Hexagonal ScPt2Zn from first principles

The starting structure is a calculated one from the Open Quantum Materials Database.

How was it computed?
Structure relaxed by r2SCAN in our DFT code. Relaxed separately: PBEsol (our DFT code) and the machine-learned potential PET-OMAD-S.

Computing times, on virtual CPUs of a shared AMD EPYC server
Method | k-points | One run
r2SCAN (our DFT code) | 11×11×5 | 60 s on 1 CPU
r2SCAN (VASP) | 11×11×5 | not given
PBEsol (our DFT code) | 11×11×5 | 40 s on 1 CPU
r2SCAN+SOC (our DFT code) | 11×11×5 | 2 min on 2 CPUs
MS-B86bl (VASP) | 11×11×5 | not given
HSE06 (our DFT code) | 10×10×5 | 45 s on 12 CPUs
PET-OMAD-S | n/a | under 1 s on 1 CPU
One run is the wall time to compute the 8-atom cell from scratch, at fixed geometry with those k-points, plus any analysis of its bands, orbitals and charges, which differs between methods.

The density of states is a broadened average over interpolated bands, and can be 20% or more from the value at the Fermi level itself.

What does the calculation predict?
Property | Method and value
Formation energy (eV/atom) | r2SCAN gives −1.006, PBEsol gives −0.899, PET-OMAD-S gives −0.903
Volume per atom (Å³) | r2SCAN gives 16.96, PBEsol gives 16.66, PET-OMAD-S gives 16.67
Bulk modulus (GPa) | PBEsol gives 162, PET-OMAD-S gives 149
Density of states at E_F (states/eV per atom) | r2SCAN gives 0.39, PBEsol gives 0.41
Shear modulus (GPa) | PBEsol gives 48, PET-OMAD-S gives 44
Debye temperature from elasticity (K) | PBEsol gives 257, PET-OMAD-S gives 246
Highest phonon at Γ (cm⁻¹) | PBEsol gives 223, PET-OMAD-S gives 220

It has no band gap in r2SCAN. It has none in HSE06 either.

What is known of its stability?
At 0 K, PBEsol finds no imaginary vibration at the zone centre.

Where are the atoms?
data_ScPt2Zn
_symmetry_space_group_name_H-M 'P63/mmc'
_symmetry_Int_Tables_number 194
_cell_length_a 4.269
_cell_length_b 4.269
_cell_length_c 8.596
_cell_angle_alpha 90
_cell_angle_beta 90
_cell_angle_gamma 120
loop_
_atom_site_label
_atom_site_fract_x
_atom_site_fract_y
_atom_site_fract_z
Sc1 0.3333 0.6667 0.25
Zn1 0 0 0
Pt1 0.6667 0.3333 0.09